Relaxed structures: CuSbS2

In CuSbS2, every Sb atom was replaced by As, Y or Bi. Each began in the structure of CuSbS2, and the atoms and the lattice relaxed within its symmetry.

CuAsS2 (Pnma), relaxed in PBEsol:
{"group": "Pnma", "cell": {"a": 5.852, "b": 3.595, "c": 13.931}, "sites": [["As", "4c", 0.2478, 0.75, 0.5648], ["Cu", "4c", 0.2369, 0.75, 0.3267], ["S", "4c", 0.1303, 0.75, 0.908], ["S", "4c", 0.145, 0.25, 0.6732]]}

CuYS2 (Pnma), relaxed in r2SCAN:
{"group": "Pnma", "cell": {"a": 5.743, "b": 3.917, "c": 14.402}, "sites": [["Cu", "4c", 0.1576, 0.75, 0.3474], ["S", "4c", 0.2247, 0.25, 0.694], ["S", "4c", 0.241, 0.75, 0.9325], ["Y", "4c", 0.2394, 0.75, 0.5753]]}

CuYS2 (Pnma), relaxed in PBEsol:
{"group": "Pnma", "cell": {"a": 5.671, "b": 3.87, "c": 14.187}, "sites": [["Cu", "4c", 0.1556, 0.75, 0.3495], ["S", "4c", 0.2276, 0.25, 0.6955], ["S", "4c", 0.2389, 0.75, 0.9314], ["Y", "4c", 0.2358, 0.75, 0.5743]]}

CuAsS2 (Pnma), held on the lattice of CuSbS2, relaxed in r2SCAN:
{"group": "Pnma", "cell": {"a": 6.083, "b": 3.791, "c": 14.561}, "sites": [["As", "4c", 0.2412, 0.25, 0.0817], ["Cu", "4c", 0.2471, 0.75, 0.3233], ["S", "4c", 0.1136, 0.75, 0.8907], ["S", "4c", 0.1294, 0.25, 0.6749]]}

CuAsS2 (Pnma), held on the lattice of CuSbS2, relaxed in PBEsol:
{"group": "Pnma", "cell": {"a": 6.012, "b": 3.764, "c": 14.139}, "sites": [["As", "4c", 0.2275, 0.25, 0.0737], ["Cu", "4c", 0.2226, 0.75, 0.3278], ["S", "4c", 0.1427, 0.75, 0.9015], ["S", "4c", 0.1549, 0.25, 0.675]]}
